Relaxed structures: Ga4Sb3Bi

In Ga4Sb3Bi, every Ga atom was replaced by Al or In. Each began in the structure of Ga4Sb3Bi, and the atoms and the lattice relaxed within its symmetry.

Ga4Sb3Bi (Cm), relaxed in PBEsol (VASP):
{"group": "Cm", "cell": {"a": 14.317, "b": 8.691, "c": 10.386, "beta": 133.54}, "sites": [["Bi", "2a", 0.267, 0, 0.6612], ["Bi", "2a", 0.3532, 0, 0.328], ["Ga", "2a", 0.0768, 0, 0.6609], ["Ga", "2a", 0.087, 0.5, 0.6669], ["Ga", "2a", 0.1604, 0, 0.3224], ["Ga", "2a", 0.1635, 0.5, 0.3262], ["Ga", "4b", 0.3316, 0.254, 0.1582], ["Ga", "4b", 0.4176, 0.2529, 0.8301], ["Sb", "2a", 0.2708, 0.5, 0.6616], ["Sb", "2a", 0.3502, 0.5, 0.3261], ["Sb", "4b", 0.0181, 0.2497, 0.1597], ["Sb", "4b", 0.1026, 0.2509, 0.8285]]}

In4Sb3Bi (Cm), relaxed in PBEsol (VASP):
{"group": "Cm", "cell": {"a": 15.252, "b": 9.264, "c": 11.069, "beta": 133.52}, "sites": [["Bi", "2a", 0.1467, 0, 0.6716], ["Bi", "2a", 0.2331, 0, 0.3392], ["In", "2a", 0.3363, 0.5, 0.6734], ["In", "2a", 0.3393, 0, 0.6776], ["In", "2a", 0.4133, 0.5, 0.3334], ["In", "2a", 0.4228, 0, 0.3391], ["In", "4b", 0.0827, 0.2524, 0.1704], ["In", "4b", 0.1683, 0.2536, 0.8413], ["Sb", "2a", 0.1497, 0.5, 0.6735], ["Sb", "2a", 0.2294, 0.5, 0.3386], ["Sb", "4b", 0.3974, 0.2508, 0.1715], ["Sb", "4b", 0.4818, 0.2502, 0.8403]]}

Al4Sb3Bi (Cm), held on the lattice of Ga4Sb3Bi, relaxed in PBEsol (VASP):
{"group": "Cm", "cell": {"a": 14.317, "b": 8.691, "c": 10.386, "beta": 133.54}, "sites": [["Al", "2a", 0.0773, 0, 0.6608], ["Al", "2a", 0.0862, 0.5, 0.666], ["Al", "2a", 0.1613, 0, 0.3232], ["Al", "2a", 0.1637, 0.5, 0.3266], ["Al", "4b", 0.3317, 0.2535, 0.1587], ["Al", "4b", 0.4172, 0.2523, 0.8296], ["Bi", "2a", 0.267, 0, 0.6611], ["Bi", "2a", 0.3532, 0, 0.328], ["Sb", "2a", 0.2704, 0.5, 0.6613], ["Sb", "2a", 0.3502, 0.5, 0.3264], ["Sb", "4b", 0.0183, 0.25, 0.16], ["Sb", "4b", 0.1025, 0.2509, 0.8283]]}
